Relaxed structures: Ca3RuO6

In Ca3RuO6, one O atom in 24 (site 2 of 2) was replaced by N, F or S. All runs used one cell of 40 atoms, in which the atoms and the lattice relaxed.

Ca3RuO6 (R-3), spin-polarized, relaxed in r2SCAN:
{"group": "R-3", "cell": {"a": 9.33, "c": 10.863}, "sites": [["Ca", "18f", 0.0422, 0.2693, 0.2023], ["O", "18f", 0.0264, 0.1843, 0.4032], ["O", "18f", 0.027, 0.1791, 0.8964], ["Ru", "3a", 0, 0, 0], ["Ru", "3b", 0, 0, 0.5]]}

Ca3RuO6 (R-3), spin-polarized, relaxed in PBEsol:
{"group": "R-3", "cell": {"a": 9.282, "c": 10.801}, "sites": [["Ca", "18f", 0.0428, 0.2698, 0.2021], ["O", "18f", 0.0264, 0.185, 0.4027], ["O", "18f", 0.0273, 0.1796, 0.8961], ["Ru", "3a", 0, 0, 0], ["Ru", "3b", 0, 0, 0.5]]}

Ca3RuO6 (R-3), spin-polarized, relaxed in r2SCAN0 (doubtful: the cell's symmetry or starting geometry may have kept it from a lower structure):
{"group": "R-3", "cell": {"a": 9.322, "c": 10.79}, "sites": [["Ca", "18f", 0.0377, 0.265, 0.1994], ["O", "18f", 0.0248, 0.1799, 0.895], ["O", "18f", 0.0306, 0.1795, 0.4045], ["Ru", "3a", 0, 0, 0], ["Ru", "3b", 0, 0, 0.5]]}

N substituting for O (site 2 of 2) in Ca3RuO6 (R-3), 1 in 24, spin-polarized, relaxed in r2SCAN:
40
Lattice="4.6728 -2.7057 7.2574 -4.6665 -2.7147 7.25 -0.0109 -5.3826 -7.2397" pbc="T T T"
O -0.947 -6.685 -2.873
O 1.608 -5.614 -2.846
O -0.621 -3.882 -2.825
Ru 0.015 -5.391 -1.798
O -1.587 -5.202 -0.751
O 0.986 -4.104 -0.755
O 0.63 -6.906 -0.747
O 0.596 -1.45 1.054
O 3.131 -7.882 1.215
O -3.714 -6.881 1.208
Ca 0.865 -7.594 1.436
Ca -2.327 -5.081 1.446
Ca 1.455 -3.56 1.411
Ca -2.384 -8.476 2.176
Ca -1.395 -1.846 2.162
Ca 3.797 -5.915 2.271
O -0.97 -6.656 2.508
O 1.537 -5.63 2.515
O -0.578 -3.974 2.491
Ru -0.014 -5.417 3.617
O -1.579 -5.157 4.732
O 0.565 -6.867 4.769
O 0.94 -4.195 4.769
Ca 1.555 -8.94 4.99
Ca 2.269 -2.409 5.002
Ca -3.837 -4.845 5.115
Ca -1.493 -7.142 5.803
Ca 2.31 -5.749 5.844
Ca -0.876 -3.224 5.835
O 3.654 -3.89 6.126
O -3.123 -2.864 6.11
N -0.59 -9.351 6.272
Ru -0.063 -10.655 7.209
O -0.973 -6.738 8.013
O 1.605 -5.656 8.029
O -0.594 -3.96 8.009
Ru 0.018 -5.431 9.071
O 0.603 -6.89 10.15
O -1.583 -5.216 10.115
O 1.014 -4.136 10.109

N substituting for O (site 2 of 2) in Ca3RuO6 (R-3), 1 in 24, spin-polarized, relaxed in PBEsol:
40
Lattice="4.6474 -2.6958 7.2161 -4.6448 -2.6992 7.2132 -0.0042 -5.3471 -7.1969" pbc="T T T"
O -0.951 -6.648 -2.852
O 1.615 -5.578 -2.833
O -0.618 -3.867 -2.82
Ru 0.014 -5.359 -1.786
O 0.631 -6.855 -0.733
O -1.591 -5.165 -0.739
O 0.987 -4.074 -0.746
O 0.584 -1.443 1.061
O 3.107 -7.841 1.207
O -3.685 -6.838 1.206
Ca 0.86 -7.558 1.437
Ca -2.311 -5.044 1.439
Ca 1.453 -3.533 1.408
Ca -2.367 -8.426 2.174
Ca 3.788 -5.883 2.243
Ca -1.399 -1.837 2.153
O -0.962 -6.616 2.497
O 1.54 -5.596 2.502
O -0.567 -3.944 2.476
Ru -0.006 -5.382 3.6
O 0.568 -6.829 4.744
O -1.566 -5.123 4.708
O 0.942 -4.165 4.749
Ca 1.541 -8.895 4.989
Ca 2.271 -2.39 4.979
Ca -3.817 -4.827 5.077
Ca -1.489 -7.109 5.762
Ca 2.3 -5.721 5.818
Ca -0.868 -3.204 5.809
O 3.641 -3.882 6.082
O -3.106 -2.863 6.075
N -0.589 -9.283 6.243
Ru -0.056 -10.609 7.173
O -0.966 -6.69 7.962
O 1.608 -5.622 7.983
O -0.599 -3.924 7.963
Ru 0.014 -5.403 9.024
O 0.609 -6.872 10.095
O -1.589 -5.192 10.068
O 0.996 -4.122 10.067

F substituting for O (site 2 of 2) in Ca3RuO6 (R-3), 1 in 24, spin-polarized, relaxed in r2SCAN:
40
Lattice="4.6673 -2.707 7.2708 -4.6713 -2.7096 7.2724 -0.0003 -5.3748 -7.2561" pbc="T T T"
O -0.977 -6.666 -2.857
O -0.618 -3.891 -2.863
O 1.625 -5.594 -2.842
Ru 0.003 -5.375 -1.798
O -1.61 -5.167 -0.757
O 0.975 -4.079 -0.754
O 0.621 -6.873 -0.744
Ru 0.046 -0.108 0.075
O 3.136 -7.873 1.133
O -3.704 -6.872 1.13
O 0.602 -1.485 1.17
Ca 0.864 -7.575 1.437
Ca -2.313 -5.055 1.427
Ca 1.468 -3.603 1.443
Ca 3.812 -5.919 2.23
Ca -1.483 -1.861 2.24
Ca -2.316 -8.429 2.265
O -0.961 -6.622 2.511
O 1.553 -5.632 2.532
O -0.577 -3.948 2.504
Ru -0.004 -5.393 3.644
O 0.561 -6.843 4.796
O -1.564 -5.154 4.761
O 0.953 -4.163 4.779
Ca 1.497 -8.923 5.049
Ca -3.821 -4.868 5.037
Ca 2.301 -2.37 5.044
Ca -1.486 -7.156 5.845
Ca 2.31 -5.735 5.852
Ca -0.873 -3.216 5.857
F -0.614 -9.274 6.053
O 3.705 -3.908 6.133
O -3.149 -2.905 6.126
O -0.994 -6.719 8.038
O 1.594 -5.614 8.04
O -0.628 -3.924 8.039
Ru -0.006 -5.414 9.088
O 0.614 -6.902 10.137
O 0.981 -4.117 10.15
O -1.607 -5.207 10.15

F substituting for O (site 2 of 2) in Ca3RuO6 (R-3), 1 in 24, spin-polarized, relaxed in PBEsol:
40
Lattice="4.6448 -2.6952 7.2299 -4.6478 -2.6967 7.2313 0.0002 -5.3467 -7.2138" pbc="T T T"
O -0.977 -6.638 -2.845
O 1.622 -5.564 -2.83
O -0.617 -3.865 -2.849
Ru 0.004 -5.347 -1.787
O 0.619 -6.843 -0.736
O -1.606 -5.14 -0.747
O 0.978 -4.053 -0.745
Ru 0.044 -0.107 0.076
O 3.116 -7.832 1.13
O -3.683 -6.833 1.126
O 0.597 -1.484 1.169
Ca 0.856 -7.54 1.431
Ca -2.3 -5.026 1.424
Ca 1.466 -3.585 1.44
Ca -2.305 -8.392 2.247
Ca 3.797 -5.886 2.218
Ca -1.48 -1.854 2.222
O -0.959 -6.594 2.497
O 1.551 -5.608 2.514
O -0.573 -3.926 2.487
Ru -0.002 -5.368 3.623
O -1.558 -5.127 4.738
O 0.561 -6.815 4.771
O 0.954 -4.141 4.754
Ca 1.499 -8.879 5.025
Ca -3.804 -4.848 5.012
Ca 2.286 -2.355 5.015
Ca -1.481 -7.119 5.807
Ca 2.3 -5.71 5.819
Ca -0.865 -3.199 5.821
F -0.608 -9.228 6.025
O 3.685 -3.89 6.097
O -3.132 -2.893 6.092
O -0.988 -6.685 7.989
O 1.596 -5.59 7.991
O -0.628 -3.896 7.989
Ru -0.005 -5.388 9.037
O 0.616 -6.878 10.085
O -1.607 -5.179 10.097
O 0.978 -4.098 10.096

F substituting for O (site 2 of 2) in Ca3RuO6 (R-3), 1 in 24, spin-polarized, relaxed in HSE06:
40
Lattice="4.6595 -2.7117 7.2888 -4.6724 -2.7118 7.297 0.0063 -5.3561 -7.2677" pbc="T T T"
O -0.575 -3.922 -2.869
O -0.943 -6.613 -2.84
O 1.673 -5.596 -2.822
Ru 0.016 -5.357 -1.8
O -1.62 -5.128 -0.769
O 0.971 -4.108 -0.772
O 0.595 -6.827 -0.736
Ru 0.052 -0.113 0.072
O 3.132 -7.865 1.142
O -3.691 -6.876 1.169
O 0.605 -1.481 1.164
Ca -2.314 -5.05 1.386
Ca 1.445 -3.588 1.429
Ca 0.881 -7.586 1.471
Ca 3.817 -5.926 2.212
Ca -2.336 -8.412 2.311
Ca -1.472 -1.854 2.252
O -0.592 -3.95 2.486
O -0.941 -6.586 2.561
O 1.517 -5.613 2.589
Ru -0.015 -5.381 3.656
O 0.558 -6.823 4.825
O -1.533 -5.142 4.752
O 0.91 -4.162 4.765
Ca -3.825 -4.844 5.049
Ca 1.485 -8.913 5.065
Ca 2.312 -2.371 5.06
Ca -1.456 -7.154 5.887
Ca 2.302 -5.739 5.884
Ca -0.894 -3.194 5.899
F -0.604 -9.272 6.099
O 3.699 -3.92 6.129
O -3.144 -2.918 6.136
O -1.037 -6.728 8.081
O 1.528 -5.619 8.072
O -0.609 -3.943 8.084
Ru -0.017 -5.419 9.122
O 0.575 -6.879 10.156
O -1.578 -5.211 10.175
O 0.998 -4.12 10.172

F substituting for O (site 2 of 2) in Ca3RuO6 (R-3), 1 in 24, spin-polarized, relaxed in r2SCAN0:
40
Lattice="4.6406 -2.6969 7.244 -4.6574 -2.6985 7.2542 0.007 -5.3384 -7.2278" pbc="T T T"
O -0.578 -3.911 -2.855
O -0.937 -6.592 -2.825
O 1.662 -5.569 -2.812
Ru 0.016 -5.337 -1.79
O -1.607 -5.114 -0.761
O 0.965 -4.085 -0.772
O 0.598 -6.797 -0.734
Ru 0.05 -0.11 0.068
O 3.116 -7.831 1.126
O -3.681 -6.845 1.154
O 0.6 -1.471 1.158
Ca -2.314 -5.027 1.382
Ca 1.44 -3.569 1.418
Ca 0.877 -7.555 1.46
Ca 3.796 -5.898 2.197
Ca -1.469 -1.847 2.239
Ca -2.323 -8.378 2.288
O -0.938 -6.558 2.543
O -0.591 -3.933 2.47
O 1.511 -5.589 2.573
Ru -0.017 -5.359 3.633
O -1.527 -5.12 4.723
O 0.905 -4.145 4.736
O 0.555 -6.795 4.793
Ca 1.476 -8.875 5.035
Ca -3.808 -4.832 5.021
Ca 2.301 -2.36 5.03
Ca 2.296 -5.713 5.844
Ca -1.453 -7.13 5.85
Ca -0.893 -3.178 5.862
F -0.605 -9.237 6.055
O 3.685 -3.903 6.087
O -3.134 -2.905 6.099
O -1.031 -6.7 8.03
O 1.518 -5.586 8.02
O -0.616 -3.924 8.035
Ru -0.02 -5.395 9.068
O 0.577 -6.847 10.094
O -1.575 -5.191 10.114
O 0.985 -4.1 10.116

S substituting for O (site 2 of 2) in Ca3RuO6 (R-3), 1 in 24, spin-polarized, relaxed in r2SCAN:
40
Lattice="4.7344 -2.9135 7.4138 -4.5807 -2.8928 7.3226 -0.0589 -5.3488 -7.1982" pbc="T T T"
O 1.534 -5.739 -2.806
O -0.668 -3.957 -2.751
O -1.031 -6.783 -2.719
Ru -0.029 -5.465 -1.698
O 0.985 -4.134 -0.767
O -1.645 -5.23 -0.669
O 0.566 -6.914 -0.601
Ru 0.03 -0.133 0.177
O 0.683 -1.669 1.123
Ca 1.539 -3.771 1.411
O -3.58 -7.226 1.464
Ca -2.258 -5.291 1.539
O 3.204 -8.303 1.609
Ca 0.965 -7.763 1.578
Ca -1.354 -2.064 2.328
Ca -2.203 -8.764 2.374
Ca 3.851 -6.293 2.516
O -0.455 -4.153 2.495
O 1.654 -5.764 2.585
O -0.887 -6.84 2.703
Ru 0.104 -5.521 3.707
O -1.552 -5.17 4.749
O 0.665 -6.983 4.867
O 0.998 -4.33 4.909
Ca -3.825 -4.965 5.096
Ca 2.328 -2.542 5.086
Ca 1.551 -9.148 5.276
Ca -1.527 -7.21 5.578
Ca -0.853 -3.362 6.006
Ca 2.334 -5.946 6.086
O -3.143 -3.006 6.177
O 3.705 -4.063 6.313
S -0.729 -9.264 6.887
O -0.783 -6.596 7.917
O -0.397 -4.082 8.166
O 1.803 -5.984 8.309
Ru 0.137 -5.737 9.206
O 0.612 -7.301 10.231
O -1.489 -5.572 10.236
O 1.008 -4.486 10.299

S substituting for O (site 2 of 2) in Ca3RuO6 (R-3), 1 in 24, spin-polarized, relaxed in PBEsol:
40
Lattice="4.7047 -2.8889 7.3581 -4.57 -2.8633 7.2811 -0.0452 -5.3195 -7.1589" pbc="T T T"
O 1.553 -5.682 -2.775
O -0.659 -3.922 -2.765
O -1 -6.741 -2.722
Ru -0.022 -5.422 -1.697
O 0.962 -4.084 -0.751
O -1.635 -5.193 -0.679
O 0.572 -6.878 -0.594
Ru 0.041 -0.13 0.171
O 0.674 -1.653 1.137
Ca 1.523 -3.735 1.431
O -3.554 -7.166 1.457
Ca -2.256 -5.239 1.514
O 3.19 -8.227 1.568
Ca 0.957 -7.722 1.568
Ca -1.378 -2.037 2.296
Ca -2.192 -8.695 2.371
Ca 3.84 -6.212 2.449
O -0.473 -4.112 2.486
O -0.887 -6.787 2.647
O 1.637 -5.733 2.578
Ru 0.085 -5.494 3.683
O -1.547 -5.145 4.72
O 0.64 -6.945 4.832
O 0.989 -4.296 4.871
Ca -3.813 -4.925 5.047
Ca 2.314 -2.513 5.061
Ca 1.55 -9.095 5.214
Ca -1.527 -7.144 5.628
Ca 2.328 -5.908 6.012
Ca -0.841 -3.326 5.953
O -3.112 -2.997 6.149
O 3.694 -4.047 6.263
S -0.686 -9.222 6.799
O -0.841 -6.624 7.903
O -0.419 -4.066 8.103
O 1.772 -5.925 8.212
Ru 0.12 -5.68 9.133
O 0.627 -7.237 10.165
O -1.498 -5.508 10.188
O 1.021 -4.431 10.241

S substituting for O (site 2 of 2) in Ca3RuO6 (R-3), 1 in 24, spin-polarized, relaxed in r2SCAN0:
40
Lattice="4.6971 -2.8509 7.5103 -4.4839 -2.886 7.3574 -0.1369 -5.3354 -7.2817" pbc="T T T"
O 1.49 -5.77 -2.923
O -0.742 -3.968 -2.78
O -1.045 -6.846 -2.643
Ru -0.031 -5.402 -1.767
O 1.009 -4.043 -0.933
O 0.73 -6.898 -0.601
O -1.595 -5.206 -0.618
Ru -0.056 -0.156 0.175
O 0.651 -1.648 1.099
Ca 1.513 -3.771 1.201
O -3.598 -7.157 1.345
Ca 0.958 -7.679 1.607
Ca -2.271 -5.275 1.552
O 3.103 -8.272 1.736
Ca -2.307 -8.701 2.311
O -0.419 -4.154 2.467
Ca -1.267 -2.044 2.484
Ca 3.791 -6.258 2.612
O 1.606 -5.667 2.558
O -0.895 -6.777 2.856
Ru 0.141 -5.426 3.699
O -1.493 -5.069 4.743
O 0.722 -6.923 4.834
O 0.964 -4.37 4.95
Ca 2.314 -2.559 5.044
Ca -3.779 -4.92 5.098
Ca -1.484 -7.195 5.381
Ca 1.554 -9.064 5.466
Ca -0.86 -3.355 6.114
Ca 2.305 -5.932 6.212
O -3.147 -2.978 6.202
O 3.588 -4.007 6.4
S -1.058 -9.206 7.029
O -0.703 -6.457 7.789
O -0.326 -4.013 8.318
O 1.749 -5.91 8.466
Ru 0.226 -5.557 9.41
O -1.469 -5.612 10.137
O 0.594 -7.22 10.333
O 1.025 -4.447 10.564
